Tm6Ni2Sb (Immm)

The starting structure is that of Sm6Co2In (Immm), with Sm replaced by Tm, Co replaced by Ni, and In replaced by Sb.

VASP relaxed the atoms and the lattice in PBE, with PBE PAW potentials (Ni_pv, Sb, Tm_3), a 520 eV cutoff, Gaussian smearing of 0.1 eV and 4×4×4 k-points along the computed cell's own vectors. The spins are collinear and spin–orbit coupling is left out, so no moment has an orbital part. An atom's moment is the part within a sphere round it, so the atoms' moments needn't add up to the cell's.

Computing times, on virtual CPUs of a shared server
Method | k-points | Work | Runs | Total CPU time
PBE (VASP) | 4×4×4 | 1 cell of 18 atoms, relaxed | 5 | 6.4 h
A total includes any relaxation, mostly from another method's geometry, and further runs for band edges, spin states, other properties or references, whose cells and meshes can differ.

The 4f electrons of Tm are frozen in the core, as in Tm³⁺, so no computed moment includes theirs. By Hund's rules the free ion has 7 μB, from spin and orbit together, and a crystal's field can lower that. The PBE formation energy is against the pure elements, each relaxed by the same method, and has no fitted corrections. In a test on known compounds, such values lay typically 0.05 eV per atom from measured enthalpies, and over 0.18 in one case of ten. It doesn't show whether the crystal is stable against other compounds.

The crystal is orthorhombic, Immm (No. 71), with a = 9.106 Å, b = 9.590 Å, c = 10.062 Å. These and the sites are of the conventional cell, and the computed one has 18 atoms.

Element | Site | Position | Spin moment in PBE, without the 4f electrons of Tm (μB)
Ni | 4h | 0, 0.1524, 1/2 | 0.00
Ni | 4i | 0, 0, 0.1239 | 0.00
Sb | 2d | 0, 1/2, 0 | 0.00
Sb | 2b | 1/2, 0, 0 | 0.00
Tm | 8m | 0.1879, 0, 0.3271 | 0.00
Tm | 8n | 0.2077, 0.1815, 0 | 0.00
Tm | 8l | 0, 0.2944, 0.2679 | 0.00

Net spin moment of the 18-atom cell, without the 4f electrons of Tm: PBE gives 0.00 μB
Formation energy: PBE gives −0.462 eV/atom
Volume: PBE gives 24.41 Å³ per atom

In PBE the state given has no atom with a moment of 0.1 μB or more, and no gap or one of under 0.1 eV. Its spins started with sizes of 1.5 μB on Ni. The crystal was first relaxed from a start with parallel spins, and two other patterns of signs were then tried at that geometry. Both ended with much the same moments as the first. An order that wasn't tried may lie lower. The relaxation kept the symmetry of the atoms and their starting spins. Any distortions of under 0.02 Å were then averaged out.